Orthorhombic KCr2O4 from first principles

The starting structure is that of NaMn2O4 (Pnma), with Mn replaced by Cr, and Na replaced by K.

Method
VASP relaxed the atoms and the lattice in PBE+U, with PBE PAW potentials (O, K_sv, Cr_pv), a 520 eV cutoff, Gaussian smearing of 0.05 eV, U = 3.7 eV on Cr d and 3×8×2 k-points along the computed cell's own vectors. r2SCAN was run once at that geometry, with no U, from the same starting spins. Its potential for Cr has the 3p shell in the core. The spins are collinear and spin–orbit coupling is left out, so no moment has an orbital part. An atom's moment is the part within a sphere round it, so the atoms' moments needn't add up to the cell's. In a test, such moments on V to Ni lay typically 0.2 to 0.4 μB from measured ordered moments. In a test, a search of spin orders like the one below ended with antiparallel spins for three in four known antiferromagnets, and with parallel ones for seven in eight ferromagnets.

Computing times, on virtual CPUs of a shared server
Method | k-points | Work | Runs | Total CPU time
PBE+U (VASP) | 3×8×2 | 1 cell of 28 atoms, relaxed | 6 | 6 h
r2SCAN (VASP) | 3×8×2 | 1 cell of 28 atoms, fixed geometry | 1 | 97 min
A total includes any relaxation, mostly from another method's geometry, and further runs for band edges, spin states, other properties or references, whose cells and meshes can differ.

In a metal, r2SCAN tends to overstate moments. The PBE+U formation energy is against the pure elements, each relaxed by the same method but with no U on Cr. It includes the fitted corrections of Wang et al. (2021) that the Materials Project uses: −0.687 eV for each O and −1.999 eV for each Cr. In a test on known compounds, such values lay typically 0.05 eV per atom from measured enthalpies, and over 0.18 in one case of ten. It doesn't show whether the crystal is stable against other compounds.

Results
Property | Method and value
Net spin moment of the 28-atom cell | PBE+U gives 20.00 μB, r2SCAN gives 20.00 μB
Formation energy | PBE+U gives −2.096 eV/atom
Volume | PBE+U gives 11.38 Å³ per atom

In PBE+U the state given has parallel spins, and no gap or one of under 0.1 eV. Its spins started with sizes of 4 μB on Cr. The crystal was first relaxed from a start with parallel spins, and two other patterns of signs were then tried at that geometry. The first state is the one given. The nearest other had antiparallel spins that cancel, and lay 11 meV per atom of Cr above it. An order that wasn't tried may lie lower. The relaxation kept the symmetry of the atoms and their starting spins. Any distortions of under 0.02 Å were then averaged out.

Structure
The crystal is orthorhombic (Pnma). Its 28-atom cell in extended XYZ format, in Å:
28
Lattice="9.4563 0 0 0 3.0203 0 0 0 11.1531" pbc="T T T"
O 2.692 0.755 7.019
O 7.42 0.755 9.71
O 6.764 2.265 4.134
O 2.036 2.265 1.443
O 3.764 0.755 11.003
O 8.492 0.755 5.726
O 5.692 2.265 0.15
O 0.964 2.265 5.427
O 4.519 0.755 2.337
O 9.247 0.755 3.239
O 4.937 2.265 8.816
O 0.209 2.265 7.914
O 0.594 0.755 10.326
O 5.322 0.755 6.403
O 8.863 2.265 0.827
O 4.134 2.265 4.75
K 2.321 0.755 3.792
K 7.049 0.755 1.785
K 7.136 2.265 7.361
K 2.408 2.265 9.369
Cr 0.664 0.755 1.147
Cr 5.392 0.755 4.429
Cr 8.792 2.265 10.006
Cr 4.064 2.265 6.724
Cr 0.729 0.755 6.724
Cr 5.457 0.755 10.006
Cr 8.727 2.265 4.43
Cr 3.999 2.265 1.147

Spin moments in μB, in the same order of atoms:
PBE+U: −0.17 −0.17 −0.17 −0.17 −0.14 −0.14 −0.14 −0.14 −0.13 −0.13 −0.13 −0.13 −0.09 −0.09 −0.09 −0.09 0.00 0.00 0.00 0.00 2.93 2.93 2.93 2.93 2.53 2.53 2.53 2.53
r2SCAN: −0.12 −0.12 −0.12 −0.12 −0.10 −0.10 −0.10 −0.10 −0.08 −0.08 −0.08 −0.08 −0.06 −0.06 −0.06 −0.06 0.00 0.00 0.00 0.00 2.80 2.80 2.80 2.80 2.45 2.45 2.45 2.45